Relaxed structures from a DFT study of interstitial W in La2O3 (P-3m1)

They can include metastable forms and reference structures, such as a clean host or a free molecule. Learned potentials proposed many of the starting structures, and made any amorphous part.

A periodic cell (La48O72W, charge +1, atomic moments summing to 0.9 μB), relaxed in r2SCAN:
121
Lattice="-11.8058 -6.8161 0 0 -13.6322 0 -7.8705 0 12.2532" pbc="T T T"
O -9.831 -17.044 0.02
O -7.872 -13.634 0.025
O -3.937 -13.627 0.021
O -9.843 -10.23 0.021
O -5.874 -10.246 -0.001
O -1.994 -10.243 0.017
O -7.874 -6.787 0.017
O -1.941 -3.422 0.018
O -3.936 -6.818 0.06
La -11.811 -18.066 1.339
La -9.739 -8.006 1.34
La -2.064 -1.198 1.341
La -5.926 -14.785 1.516
La -9.84 -14.743 1.515
La -7.846 -11.374 1.515
La -3.875 -11.405 1.539
La -11.799 -11.287 1.537
La -5.875 -7.96 1.515
La -1.977 -7.926 1.516
La -7.939 -4.575 1.536
La -3.955 -4.568 1.516
O -11.812 -15.89 2.177
O -7.883 -15.916 2.171
O -1.797 -12.602 2.207
O -9.842 -12.481 2.171
O -5.887 -12.503 2.171
O -7.854 -9.093 2.176
O -3.928 -9.113 2.172
O -11.802 -8.888 2.206
O -10.014 -5.778 2.206
O -5.927 -5.676 2.171
O -1.951 -5.664 2.172
O -3.947 -2.287 2.177
W -11.806 -6.817 3.063
O -11.811 -18.378 3.92
O -11.8 -11.376 3.949
O -13.599 -7.856 3.92
O -10.01 -7.849 3.92
O -7.86 -4.532 3.949
O -13.77 -14.785 3.956
O -9.855 -14.787 3.954
O -5.88 -14.774 3.955
O -3.953 -11.358 3.951
O -7.878 -11.339 3.954
O -5.919 -7.948 3.954
O -3.924 -4.534 3.954
La -11.814 -15.98 4.589
La -7.852 -15.883 4.61
La -13.772 -12.523 4.611
La -9.829 -12.524 4.61
La -5.932 -12.492 4.611
La -3.96 -9.077 4.612
La -7.931 -9.046 4.588
La -5.88 -5.666 4.611
La -3.868 -2.242 4.589
La -13.874 -19.261 4.786
La -11.802 -9.2 4.788
La -9.743 -5.62 4.785
O -13.769 -17.037 6.105
O -9.867 -17.028 6.109
O -11.81 -13.668 6.128
O -7.871 -13.633 6.066
O -13.781 -10.224 6.106
O -9.812 -10.209 6.11
O -5.933 -10.205 6.127
O -7.868 -6.824 6.104
O -3.936 -6.817 6.101
O -5.872 -3.395 6.127
O -3.934 -0.032 6.109
O -11.805 -6.818 6.355
La -13.776 -14.779 7.624
La -9.866 -14.789 7.606
La -15.731 -11.359 7.625
La -7.875 -11.329 7.607
La -5.912 -7.946 7.623
La -5.874 -1.151 7.607
La -15.777 -18.154 7.663
La -11.809 -11.405 7.664
La -13.74 -7.941 7.678
La -9.867 -7.931 7.678
La -11.812 -4.581 7.678
La -7.832 -4.527 7.664
O -15.751 -15.898 8.289
O -11.828 -15.925 8.302
O -13.775 -12.509 8.292
O -9.821 -12.513 8.27
O -5.925 -12.506 8.269
O -15.714 -9.098 8.303
O -11.801 -9.138 8.313
O -7.877 -9.062 8.302
O -13.818 -5.662 8.312
O -9.799 -5.653 8.313
O -5.892 -5.677 8.291
O -7.868 -2.251 8.269
O -15.77 -18.168 10.076
O -17.708 -14.757 10.087
O -13.785 -14.773 10.089
O -9.879 -14.798 10.066
O -15.731 -11.368 10.09
O -11.8 -11.39 10.078
O -7.876 -11.313 10.067
O -17.666 -7.974 10.067
O -13.752 -7.946 10.11
O -9.856 -7.938 10.11
O -11.811 -4.568 10.11
O -7.849 -4.526 10.078
La -17.743 -19.327 10.701
La -11.846 -15.924 10.716
La -9.811 -12.52 10.702
La -15.706 -9.112 10.716
La -7.868 -9.047 10.716
La -7.866 -2.238 10.702
La -15.753 -15.907 10.754
La -17.706 -12.488 10.757
La -13.766 -12.504 10.756
La -11.802 -9.123 10.773
La -13.805 -5.667 10.772
La -9.811 -5.661 10.773
O -7.872 -13.633 12.024
O -13.806 -17.055 12.251
O -19.673 -13.598 12.252

A periodic cell (La48O72W, charge +3, atomic moments summing to 0.9 μB), relaxed in r2SCAN:
121
Lattice="-11.8058 -6.8161 0 0 -13.6322 0 -7.8705 0 12.2532" pbc="T T T"
O -7.87 -13.624 0.046
O -5.843 -10.214 0.011
O -0.036 -6.752 0.02
O -5.929 -3.459 0.027
O -9.824 -17.141 0.112
O -3.842 -13.564 0.105
O -1.983 -10.29 0.088
O -9.932 -10.191 0.102
O -7.927 -6.762 0.093
O -1.888 -3.37 0.09
La -11.816 -18.049 1.383
La -9.735 -8.025 1.37
La -2.026 -1.164 1.438
La -9.822 -14.751 1.534
La -5.908 -14.76 1.537
La -7.863 -11.376 1.537
La -3.895 -11.366 1.549
La -11.813 -11.325 1.548
La -5.88 -7.952 1.528
La -1.976 -7.923 1.532
La -7.883 -4.558 1.541
La -3.946 -4.545 1.534
O -11.804 -15.888 2.19
O -7.859 -15.908 2.169
O -9.848 -12.492 2.175
O -5.893 -12.484 2.171
O -7.863 -9.088 2.189
O -3.931 -9.088 2.181
O -5.904 -5.675 2.178
O -1.97 -5.667 2.183
O -3.928 -2.264 2.201
O -1.621 -12.653 2.393
O -11.766 -8.689 2.393
O -10.248 -5.921 2.364
W -11.799 -6.807 3.501
O -11.809 -11.395 3.941
O -3.972 -11.338 3.942
O -7.857 -4.529 3.924
O -13.769 -14.781 3.963
O -9.842 -14.787 3.961
O -5.88 -14.761 3.964
O -7.888 -11.339 3.963
O -5.923 -7.941 3.958
O -3.929 -4.523 3.965
O -11.801 -18.33 4.073
O -13.628 -7.866 4.069
O -9.976 -7.864 4.083
La -11.813 -15.951 4.61
La -7.843 -15.876 4.623
La -13.791 -12.529 4.63
La -9.823 -12.536 4.628
La -5.949 -12.484 4.629
La -7.914 -9.047 4.611
La -3.965 -9.049 4.627
La -5.875 -5.666 4.625
La -3.887 -2.248 4.613
La -13.985 -19.175 4.939
La -11.8 -9.325 4.935
La -9.668 -5.578 4.932
O -11.834 -6.822 5.654
O -13.804 -16.978 6.134
O -15.744 -13.63 6.135
O -7.867 -13.627 6.102
O -3.993 -13.626 6.15
O -13.81 -10.285 6.135
O -9.831 -16.965 6.167
O -11.819 -13.638 6.17
O -9.8 -10.259 6.152
O -5.906 -10.207 6.175
O -7.791 -6.834 6.151
O -5.9 -3.411 6.163
La -9.846 -14.773 7.635
La -7.874 -11.351 7.643
La -5.902 -1.135 7.643
La -15.808 -18.131 7.719
La -13.788 -14.753 7.664
La -15.747 -11.373 7.656
La -11.815 -11.432 7.713
La -13.834 -7.974 7.669
La -9.777 -7.991 7.675
La -5.892 -7.941 7.658
La -11.8 -4.462 7.679
La -7.813 -4.512 7.699
O -11.815 -9.06 8.185
O -13.75 -5.677 8.19
O -9.862 -5.699 8.182
O -11.833 -15.898 8.333
O -9.823 -12.505 8.314
O -5.927 -12.502 8.325
O -15.731 -9.098 8.318
O -7.863 -9.071 8.332
O -7.864 -2.248 8.314
O -15.737 -15.881 8.365
O -13.796 -12.5 8.362
O -5.89 -5.686 8.36
O -15.73 -18.181 10.101
O -9.88 -14.789 10.087
O -11.808 -11.339 10.092
O -7.872 -11.312 10.11
O -17.671 -7.973 10.114
O -9.844 -7.962 10.09
O -13.781 -7.932 10.088
O -7.891 -4.551 10.085
O -11.789 -4.533 10.097
O -17.711 -14.779 10.162
O -13.758 -14.755 10.166
O -15.756 -11.345 10.153
La -17.737 -19.326 10.742
La -9.816 -12.513 10.738
La -15.72 -9.1 10.737
La -7.867 -9.062 10.744
La -7.885 -2.243 10.735
La -15.72 -15.897 10.799
La -11.818 -15.897 10.759
La -17.724 -12.505 10.793
La -13.784 -12.471 10.799
La -11.828 -9.084 10.757
La -13.759 -5.655 10.759
La -9.829 -5.695 10.759
O -7.898 -13.639 12.105
O -11.805 -6.813 12.246

A periodic cell (La48O72W, charge +5, atomic moments summing to 0.9 μB), relaxed in r2SCAN:
121
Lattice="-11.8058 -6.8161 0 0 -13.6322 0 -7.8705 0 12.2532" pbc="T T T"
O -7.859 -13.623 0.038
O -3.928 -13.63 0.042
O -11.812 -13.547 0.03
O -9.826 -10.271 0.049
O -5.84 -10.242 0
O -2.05 -10.24 0.045
O -1.896 -3.438 0.031
O -9.816 -17.046 0.078
O -3.94 -6.811 0.133
O -7.862 -6.735 0.056
O -5.959 -3.453 0.066
La -9.638 -8.102 1.033
La -11.86 -17.921 1.055
La -2.099 -1.238 1.06
La -5.896 -14.781 1.528
La -9.825 -14.746 1.524
La -7.834 -11.384 1.525
La -3.895 -11.384 1.535
La -11.779 -11.33 1.533
La -5.861 -7.936 1.519
La -2.007 -7.903 1.523
La -3.945 -4.565 1.529
La -7.87 -4.528 1.498
O -10.422 -6.011 2.014
O -1.519 -12.728 2.054
O -11.753 -8.59 2.071
O -11.824 -15.954 2.181
O -7.86 -15.912 2.177
O -9.836 -12.488 2.184
O -5.865 -12.498 2.176
O -3.943 -9.124 2.19
O -7.924 -9.045 2.181
O -5.929 -5.653 2.194
O -1.932 -5.645 2.191
O -3.816 -2.225 2.222
W -11.805 -6.815 3.064
O -13.773 -14.774 3.943
O -9.871 -14.802 3.937
O -5.875 -14.793 3.932
O -3.881 -11.401 3.946
O -11.786 -11.307 3.947
O -7.86 -11.322 3.937
O -5.94 -7.949 3.95
O -7.988 -4.59 3.903
O -3.942 -4.533 3.95
O -11.856 -18.672 4.056
O -10.284 -7.718 4.073
O -13.187 -7.619 4.114
La -11.83 -15.932 4.594
La -7.859 -15.882 4.598
La -13.784 -12.516 4.604
La -9.798 -12.543 4.604
La -5.942 -12.51 4.607
La -7.91 -9.063 4.591
La -3.969 -9.062 4.6
La -5.906 -5.665 4.598
La -3.931 -2.285 4.628
La -13.972 -19.159 5.093
La -11.75 -9.342 5.073
La -9.704 -5.576 5.066
O -7.864 -13.635 5.994
O -13.783 -16.991 6.077
O -9.908 -17.008 6.095
O -11.797 -13.715 6.096
O -13.794 -10.216 6.05
O -9.752 -10.207 6.082
O -5.964 -10.205 6.126
O -7.875 -6.816 6.084
O -3.946 -6.824 6.087
O -5.843 -3.36 6.06
O -3.942 -0.078 6.07
O -11.775 -6.784 6.55
La -13.802 -14.78 7.608
La -9.885 -14.811 7.591
La -15.715 -11.389 7.604
La -7.876 -11.3 7.608
La -5.903 -7.925 7.604
La -5.852 -1.148 7.61
La -15.851 -18.101 7.739
La -11.814 -11.483 7.723
La -13.716 -7.928 7.703
La -9.872 -7.905 7.732
La -11.806 -4.586 7.739
La -7.775 -4.507 7.717
O -7.85 -2.225 8.249
O -15.769 -15.878 8.309
O -11.856 -15.921 8.297
O -13.778 -12.529 8.29
O -9.795 -12.533 8.255
O -5.958 -12.517 8.284
O -11.791 -9.197 8.253
O -15.695 -9.117 8.276
O -7.868 -9.036 8.301
O -5.868 -5.667 8.286
O -13.877 -5.626 8.259
O -9.752 -5.611 8.305
O -15.785 -18.144 10.104
O -13.805 -14.779 10.093
O -9.922 -14.834 10.075
O -17.702 -14.734 10.09
O -15.71 -11.383 10.07
O -11.806 -11.41 10.079
O -7.882 -11.249 10.126
O -17.604 -8.003 10.123
O -13.715 -7.93 10.097
O -9.878 -7.912 10.125
O -11.825 -4.589 10.131
O -7.818 -4.526 10.082
La -9.801 -12.541 10.647
La -15.629 -9.16 10.641
La -7.868 -2.229 10.64
La -17.764 -19.333 10.677
La -11.898 -15.939 10.662
La -7.86 -8.964 10.658
La -15.766 -15.872 10.776
La -17.678 -12.482 10.771
La -13.772 -12.522 10.776
La -11.796 -9.146 10.771
La -13.823 -5.665 10.77
La -9.79 -5.635 10.788
O -7.901 -13.662 11.832

A periodic cell (La24O36W, charge +6), relaxed in HSE06:
61
Lattice="7.8705 0 -6.1266 -3.9353 6.8161 -6.1266 3.9353 6.8161 6.1266" pbc="T T T"
W 3.953 6.819 -9.188
O 2.549 6.028 -8.14
O 5.338 6.002 -8.135
O 3.966 8.432 -8.143
La 3.923 4.368 -6.968
La 6.091 8.024 -6.971
La 1.846 8.071 -6.967
O 5.921 3.411 -6.126
O 0.018 6.822 -6.122
O 5.915 10.228 -6.127
O 3.951 6.82 -5.609
La 7.917 2.457 -5.278
La -1.814 5.57 -5.286
La 5.754 12.435 -5.282
La 4.132 2.088 -4.424
La 2.008 5.695 -4.45
La 5.895 5.701 -4.449
La -0.233 9.03 -4.427
La 3.948 9.068 -4.45
La 7.961 9.336 -4.427
O 6.501 0.822 -4.111
O -2.513 7.611 -4.107
O 7.873 12.025 -4.109
O 3.945 4.383 -3.979
O 7.879 4.353 -3.992
O -0.155 4.657 -3.989
O 1.847 8.044 -3.979
O 6.062 8.03 -3.975
O 4.13 11.458 -3.992
O 4.123 2.169 -2.133
O 0.025 2.442 -2.145
O 9.713 5.611 -2.147
O 1.946 5.666 -2.129
O 5.949 5.662 -2.13
O -0.162 9.004 -2.137
O 3.958 9.136 -2.129
O 7.894 9.291 -2.133
O 2.123 12.414 -2.143
La 1.961 1.133 -1.674
La 7.814 4.305 -1.699
La -0.162 4.733 -1.7
La 9.877 7.944 -1.672
La 0.021 11.39 -1.673
La 4.206 11.427 -1.703
La 3.931 4.519 -1.466
La 1.969 7.988 -1.464
La 5.952 7.952 -1.462
O 6.059 3.473 -0.053
O 0.009 6.691 -0.051
O 5.797 10.32 -0.05
O 3.948 6.827 0.001
O 2.106 3.318 0.051
O 7.906 6.965 0.052
O 1.844 10.167 0.054
La 1.952 5.692 1.469
La 5.938 5.654 1.466
La 3.976 9.118 1.47
O 3.95 4.51 2.13
O 1.954 7.981 2.135
O 5.959 7.972 2.132
O 3.953 6.822 5.615

A periodic cell (La24O36W, charge +5, net moment 1 μB), relaxed in HSE06:
61
Lattice="7.8705 0 -6.1266 -3.9353 6.8161 -6.1266 3.9353 6.8161 6.1266" pbc="T T T"
W 3.953 6.82 -9.188
O 2.556 6.035 -8.151
O 3.919 8.557 -8.158
O 5.421 5.912 -8.141
La 6.03 8.009 -7.052
La 3.955 4.355 -7.031
La 1.855 8.098 -7.014
O 5.92 3.411 -6.125
O 0.018 6.822 -6.124
O 5.918 10.228 -6.126
O 3.965 6.843 -5.64
La 7.885 2.471 -5.216
La -1.82 5.544 -5.239
La 5.811 12.449 -5.202
La 2.018 5.698 -4.473
La 5.897 5.72 -4.462
La -0.213 9.042 -4.457
La 3.957 9.074 -4.456
La 4.152 2.09 -4.424
La 7.947 9.328 -4.442
O 6.419 0.911 -4.107
O -2.521 7.605 -4.098
O 7.922 11.9 -4.093
O 3.95 4.399 -3.982
O 7.879 4.403 -3.996
O -0.114 4.633 -4.003
O 1.859 8.043 -3.981
O 4.139 11.454 -3.958
O 6.042 8.032 -3.946
O 9.733 5.609 -2.176
O -0.169 9.006 -2.166
O 4.085 2.192 -2.121
O 0.019 2.426 -2.143
O 1.943 5.678 -2.141
O 5.939 5.661 -2.132
O 3.947 9.129 -2.128
O 7.896 9.241 -2.128
O 2.111 12.417 -2.142
La 7.827 4.315 -1.683
La -0.18 4.734 -1.701
La 9.877 7.922 -1.662
La 0.013 11.384 -1.667
La 4.182 11.416 -1.667
La 1.951 1.131 -1.65
La 3.921 4.533 -1.473
La 5.949 7.947 -1.459
La 1.95 7.993 -1.473
O -0.008 6.711 -0.058
O 5.805 10.322 -0.072
O 6.044 3.483 -0.035
O 3.951 6.822 0.001
O 1.86 10.156 0.038
O 2.099 3.32 0.074
O 7.913 6.934 0.061
La 5.956 5.649 1.475
La 1.954 5.698 1.463
La 3.984 9.106 1.474
O 3.957 4.516 2.131
O 1.964 7.982 2.135
O 5.963 7.964 2.144
O 3.941 6.801 5.644

A periodic cell (La24O36W, charge +4, net moment 2 μB), relaxed in HSE06:
61
Lattice="7.8705 0 -6.1266 -3.9353 6.8161 -6.1266 3.9353 6.8161 6.1266" pbc="T T T"
O 3.976 9.048 -8.286
O 1.962 5.686 -8.13
La 4.066 4.529 -7.728
La 2.015 7.987 -7.675
La 5.845 7.985 -7.416
O 5.883 3.552 -6.257
O 6.031 10.179 -6.255
O 4.088 6.704 -6.195
O 7.871 6.822 -5.931
O 0.004 6.815 -5.669
La 2.197 5.529 -5.014
La -2.219 5.561 -5.015
La 0.019 9.373 -5.02
La 3.935 2.231 -4.596
La 5.964 5.677 -4.555
La 5.867 12.522 -4.599
La 7.966 2.204 -4.532
La 3.819 9.049 -4.532
La 7.833 9.044 -4.549
O -0.01 4.744 -4.162
O -1.791 7.867 -4.18
O 1.797 7.854 -4.168
O 5.928 1.157 -3.922
O 3.935 4.517 -3.916
O 7.891 4.467 -3.939
O 5.82 7.976 -3.943
O 3.938 11.336 -3.92
O 7.846 11.379 -3.914
W -0.001 6.823 -3.587
O -1.506 5.959 -2.437
O 1.507 5.955 -2.437
O -0.005 8.552 -2.434
O 0.018 2.332 -2.158
O 5.912 5.691 -2.153
O 9.825 5.694 -2.155
O 3.876 9.082 -2.159
O 7.867 9.081 -2.151
O 3.936 2.272 -1.994
O 1.971 12.507 -2.002
La 3.883 4.675 -1.603
La -0.087 11.27 -1.602
La 1.917 1.165 -1.548
La 7.863 4.541 -1.5
La 5.897 7.969 -1.501
La 9.847 7.954 -1.501
La 3.937 11.311 -1.547
La 0.001 4.488 -1.302
La 2.021 7.993 -1.297
O 1.987 3.612 -0.07
O 3.827 6.739 -0.128
O 1.786 10.152 -0.07
O 5.938 3.51 0.022
O 11.707 6.793 0.014
O 5.97 10.156 0.022
O 7.868 6.821 0.115
La 5.94 5.705 1.533
La 1.941 5.741 1.572
La 3.952 9.211 1.594
O 3.959 4.562 2.21
O 2.024 8.018 2.186
O 5.877 7.97 2.207

A periodic cell (La24O36W, charge +3, net moment 1 μB), relaxed in HSE06:
61
Lattice="7.8705 0 -6.1266 -3.9353 6.8161 -6.1266 3.9353 6.8161 6.1266" pbc="T T T"
W 3.938 6.821 -8.766
O 2.12 5.776 -8.19
O 5.75 5.765 -8.165
O 3.952 8.914 -8.175
La 3.928 4.315 -7.325
La 6.083 8.032 -7.314
La 1.76 8.106 -7.308
O 3.904 6.814 -6.627
O 5.907 3.271 -6.091
O -0.117 6.902 -6.094
O 6.025 10.32 -6.078
La 7.862 2.347 -4.795
La -1.891 5.628 -4.834
La 5.866 12.479 -4.759
La 1.938 5.646 -4.6
La 5.969 5.659 -4.589
La 3.928 9.155 -4.594
La 7.935 9.192 -4.562
La 4.006 2.159 -4.549
La -0.139 9.086 -4.536
O 3.948 4.556 -4.116
O 5.887 7.949 -4.13
O 1.971 7.95 -4.124
O 7.864 4.509 -3.966
O -0.014 4.575 -3.987
O 3.972 11.373 -3.966
O -2.355 7.705 -3.765
O 7.912 11.781 -3.756
O 6.248 0.966 -3.741
O -0.019 2.339 -2.21
O 3.911 2.314 -2.217
O 9.797 5.637 -2.22
O 1.954 5.67 -2.217
O 5.932 5.678 -2.209
O 0.023 9.079 -2.222
O 3.928 9.113 -2.213
O 7.84 9.061 -2.237
O 2.029 12.481 -2.188
La 1.904 1.146 -1.578
La 7.875 4.439 -1.583
La -0.092 4.615 -1.599
La 9.859 7.9 -1.581
La 0.019 11.403 -1.579
La 4.042 11.406 -1.597
La 3.94 4.588 -1.545
La 1.987 7.94 -1.546
La 5.876 7.942 -1.543
O 3.94 6.815 -0.104
O 5.878 3.476 -0.048
O 0.089 6.79 -0.027
O 5.864 10.151 -0.043
O 1.984 3.292 0.107
O 7.966 6.897 0.097
O 1.864 10.256 0.089
La 1.96 5.687 1.477
La 5.905 5.671 1.491
La 3.95 9.088 1.483
O 3.942 4.541 2.135
O 5.903 7.945 2.141
O 1.974 7.953 2.131
O 3.913 6.82 5.934

A periodic cell (La24O36W, charge +2), relaxed in HSE06:
61
Lattice="7.8705 0 -6.1266 -3.9353 6.8161 -6.1266 3.9353 6.8161 6.1266" pbc="T T T"
W 3.936 6.817 -8.867
O 5.772 5.748 -8.243
O 2.092 5.762 -8.244
O 3.945 8.944 -8.245
La 3.92 4.37 -7.374
La 6.065 8.028 -7.377
La 1.823 8.056 -7.376
O 3.935 6.82 -6.66
O 5.927 3.306 -6.091
O -0.099 6.846 -6.092
O 5.981 10.297 -6.094
La 7.875 2.346 -4.739
La -1.906 5.642 -4.738
La 5.838 12.463 -4.739
La 4.014 2.171 -4.551
La 1.922 5.636 -4.593
La 5.965 5.665 -4.594
La -0.126 9.075 -4.551
La 3.918 9.152 -4.594
La 7.921 9.206 -4.552
O 3.946 4.562 -4.105
O 1.977 7.935 -4.105
O 5.883 7.954 -4.106
O 7.868 4.539 -3.956
O -0.004 4.551 -3.953
O 3.944 11.362 -3.956
O 6.168 0.987 -3.786
O -2.226 7.799 -3.787
O 7.867 11.666 -3.788
O -0.011 2.316 -2.194
O 3.907 2.321 -2.215
O 1.957 5.666 -2.203
O 5.923 5.682 -2.205
O 9.809 5.651 -2.194
O 7.846 9.043 -2.217
O 0.055 9.093 -2.216
O 3.927 9.107 -2.206
O 2.011 12.49 -2.196
La 1.923 1.142 -1.561
La 7.87 4.445 -1.57
La -0.087 4.596 -1.566
La 9.859 7.914 -1.562
La 0.028 11.401 -1.561
La 4.024 11.412 -1.569
La 3.939 4.573 -1.538
La 1.99 7.939 -1.538
La 5.878 7.945 -1.539
O 3.936 6.819 -0.074
O 5.905 3.492 -0.036
O 0.072 6.782 -0.035
O 5.831 10.184 -0.038
O 1.995 3.323 0.088
O 7.934 6.883 0.087
O 1.883 10.247 0.085
La 1.966 5.692 1.492
La 5.895 5.673 1.49
La 3.948 9.085 1.492
O 3.933 4.542 2.146
O 1.967 7.957 2.145
O 5.909 7.952 2.145
O 3.938 6.817 5.995

A periodic cell (La24O36W, charge +1, net moment 1 μB), relaxed in HSE06:
61
Lattice="7.8705 0 -6.1266 -3.9353 6.8161 -6.1266 3.9353 6.8161 6.1266" pbc="T T T"
W 3.936 6.818 -9.188
O 2.152 5.784 -8.33
O 5.723 5.79 -8.331
O 3.933 8.879 -8.329
La 1.874 8.005 -7.451
La 3.939 4.44 -7.448
La 5.996 8.009 -7.449
O 5.904 3.408 -6.128
O -0.002 6.821 -6.127
O 5.906 10.227 -6.128
O 3.936 6.817 -5.866
La 7.869 2.379 -4.808
La -1.873 5.631 -4.806
La 5.811 12.443 -4.807
La 2.015 5.689 -4.556
La 5.874 5.719 -4.556
La 3.918 9.045 -4.557
La 4.03 2.186 -4.547
La -0.122 9.053 -4.546
La 7.9 9.214 -4.546
O 7.854 4.54 -3.952
O 0.007 4.563 -3.953
O 3.949 11.348 -3.953
O 6.084 1.029 -3.923
O 3.945 4.483 -3.941
O -2.151 7.851 -3.923
O 1.91 7.976 -3.94
O 5.953 7.993 -3.942
O 7.874 11.574 -3.925
O -0.009 2.334 -2.193
O 3.93 2.258 -2.177
O 9.792 5.644 -2.19
O -0.011 9.103 -2.176
O 3.942 9.095 -2.151
O 7.888 9.095 -2.176
O 2.025 12.478 -2.192
O 1.961 5.685 -2.15
O 5.905 5.674 -2.15
La 1.922 1.132 -1.575
La 7.843 4.425 -1.582
La -0.09 4.631 -1.582
La 9.868 7.918 -1.575
La 0.019 11.405 -1.574
La 4.055 11.397 -1.581
La 3.919 4.537 -1.495
La 5.92 7.945 -1.496
La 1.969 7.973 -1.494
O 1.989 3.389 0.043
O 5.936 3.419 -0.049
O -0.007 6.786 -0.05
O 3.937 6.818 -0.007
O 7.878 6.844 0.044
O 1.938 10.219 0.043
O 5.879 10.247 -0.05
La 1.95 5.689 1.491
La 5.906 5.662 1.491
La 3.953 9.101 1.491
O 3.93 4.54 2.145
O 1.966 7.96 2.143
O 5.912 7.952 2.144
O 3.936 6.82 5.863

A periodic cell (La24O36W), relaxed in HSE06:
61
Lattice="7.8705 0 -6.1266 -3.9353 6.8161 -6.1266 3.9353 6.8161 6.1266" pbc="T T T"
W 3.936 6.818 -9.194
O 2.118 5.768 -8.355
O 5.753 5.77 -8.354
O 3.936 8.919 -8.355
La 3.936 4.49 -7.45
La 1.921 7.981 -7.451
La 5.953 7.983 -7.451
O 5.904 3.411 -6.128
O 0.002 6.818 -6.127
O 5.903 10.226 -6.128
O 3.935 6.817 -5.757
La 7.872 2.33 -4.806
La -1.92 5.654 -4.805
La 5.855 12.47 -4.805
La 4.044 2.193 -4.553
La -0.123 9.038 -4.552
La 7.887 9.221 -4.551
La 2.008 5.69 -4.537
La 5.876 5.712 -4.538
La 3.921 9.051 -4.538
O 7.858 4.527 -3.96
O -0.009 4.567 -3.959
O 3.96 11.359 -3.96
O 6.053 1.051 -3.903
O 3.943 4.477 -3.92
O -2.115 7.868 -3.902
O 1.905 7.98 -3.919
O 5.957 7.993 -3.92
O 7.871 11.531 -3.903
O -0.007 2.342 -2.21
O 3.946 2.252 -2.172
O 9.785 5.64 -2.209
O -0.023 9.093 -2.171
O 7.885 9.108 -2.17
O 2.032 12.473 -2.211
O 1.959 5.679 -2.137
O 5.91 5.676 -2.139
O 3.937 9.099 -2.138
La 1.928 1.131 -1.594
La 7.853 4.414 -1.579
La -0.107 4.628 -1.578
La 9.867 7.922 -1.594
La 0.016 11.401 -1.593
La 4.061 11.414 -1.579
La 3.924 4.52 -1.486
La 1.953 7.976 -1.485
La 5.929 7.957 -1.486
O 2.014 3.376 0.035
O 5.957 3.431 -0.038
O -0.005 6.765 -0.039
O 3.936 6.818 -0.002
O 7.876 6.869 0.034
O 1.916 10.205 0.034
O 5.857 10.26 -0.038
La 1.942 5.679 1.483
La 5.919 5.66 1.481
La 3.948 9.114 1.483
O 3.935 4.537 2.134
O 1.961 7.959 2.134
O 5.913 7.958 2.133
O 3.937 6.818 5.753

A periodic cell (La24O36W, charge +6), relaxed in DD-RSH-CAM:
61
Lattice="7.8705 0 -6.1266 -3.9353 6.8161 -6.1266 3.9353 6.8161 6.1266" pbc="T T T"
W 3.953 6.82 -9.189
O 2.562 6.036 -8.142
O 5.327 6.011 -8.139
O 3.967 8.418 -8.144
La 3.926 4.369 -6.969
La 6.089 8.026 -6.971
La 1.844 8.07 -6.968
O 1.86 3.524 -6.181
O 2.143 10.281 -6.182
O 5.92 3.412 -6.125
O 0.017 6.822 -6.123
O 5.917 10.228 -6.127
O 3.952 6.821 -5.604
La 7.914 2.457 -5.279
La -1.811 5.572 -5.284
La 5.753 12.434 -5.282
La 2.011 5.696 -4.45
La 4.135 2.083 -4.415
La 5.894 5.701 -4.447
La -0.24 9.03 -4.418
La 3.949 9.067 -4.448
La 7.964 9.343 -4.416
O 6.513 0.815 -4.109
O -2.527 7.605 -4.107
O 7.874 12.04 -4.108
O 3.944 4.382 -3.981
O 7.879 4.35 -3.993
O -0.155 4.659 -3.992
O 1.846 8.045 -3.981
O 6.064 8.031 -3.979
O 4.133 11.459 -3.993
O 4.125 2.168 -2.132
O 0.026 2.442 -2.143
O 9.71 5.612 -2.144
O 1.948 5.668 -2.131
O 5.948 5.663 -2.131
O -0.163 9.001 -2.134
O 3.957 9.133 -2.131
O 7.894 9.294 -2.131
O 2.124 12.412 -2.141
La 1.96 1.131 -1.676
La 7.812 4.299 -1.707
La -0.166 4.737 -1.709
La 9.878 7.944 -1.673
La 0.021 11.393 -1.675
La 4.211 11.429 -1.711
La 3.929 4.514 -1.471
La 1.968 7.993 -1.47
La 5.958 7.953 -1.469
O -0.011 6.67 -0.055
O 3.949 6.825 0.002
O 2.107 3.299 0.055
O 7.921 6.978 0.056
O 1.826 10.175 0.058
La 5.94 5.649 1.473
La 1.947 5.69 1.474
La 3.977 9.124 1.475
O 3.95 4.511 2.133
O 1.955 7.979 2.136
O 5.956 7.971 2.134
O 3.953 6.822 5.608

A periodic cell (La24O36W, charge +5, net moment 1 μB), relaxed in DD-RSH-CAM:
61
Lattice="7.8705 0 -6.1266 -3.9353 6.8161 -6.1266 3.9353 6.8161 6.1266" pbc="T T T"
W 3.952 6.82 -9.188
O 3.922 8.549 -8.155
O 5.415 5.919 -8.139
O 2.569 6.043 -8.149
La 3.955 4.355 -7.029
La 6.032 8.009 -7.046
La 1.857 8.099 -7.011
O 5.92 3.411 -6.126
O 0.018 6.822 -6.124
O 5.919 10.228 -6.125
O 3.964 6.843 -5.623
La 7.885 2.47 -5.219
La -1.821 5.542 -5.242
La 5.809 12.449 -5.206
La 2.016 5.696 -4.469
La 5.899 5.722 -4.459
La -0.209 9.041 -4.451
La 3.955 9.073 -4.451
La 4.155 2.093 -4.417
La 7.947 9.33 -4.435
O 6.424 0.905 -4.111
O -2.535 7.597 -4.101
O 7.919 11.909 -4.096
O 3.952 4.402 -3.982
O 7.881 4.399 -3.995
O -0.122 4.631 -4.002
O 1.86 8.041 -3.981
O 4.138 11.458 -3.957
O 6.043 8.033 -3.945
O 9.733 5.608 -2.177
O -0.17 9.001 -2.167
O 4.092 2.195 -2.122
O 0.018 2.425 -2.144
O 1.942 5.673 -2.14
O 5.941 5.662 -2.132
O 3.946 9.129 -2.128
O 7.895 9.245 -2.128
O 2.11 12.418 -2.142
La 1.952 1.132 -1.654
La 7.828 4.311 -1.689
La -0.184 4.733 -1.707
La 9.877 7.921 -1.666
La 0.014 11.384 -1.673
La 4.179 11.417 -1.672
La 3.921 4.534 -1.481
La 5.951 7.947 -1.469
La 1.95 7.993 -1.482
O -0.013 6.699 -0.064
O 5.798 10.339 -0.078
O 6.058 3.482 -0.037
O 3.952 6.823 0
O 1.846 10.159 0.041
O 2.107 3.302 0.081
O 7.919 6.945 0.068
La 1.955 5.698 1.472
La 5.955 5.651 1.485
La 3.983 9.107 1.482
O 3.959 4.514 2.13
O 1.963 7.981 2.135
O 5.964 7.969 2.144
O 3.94 6.799 5.627
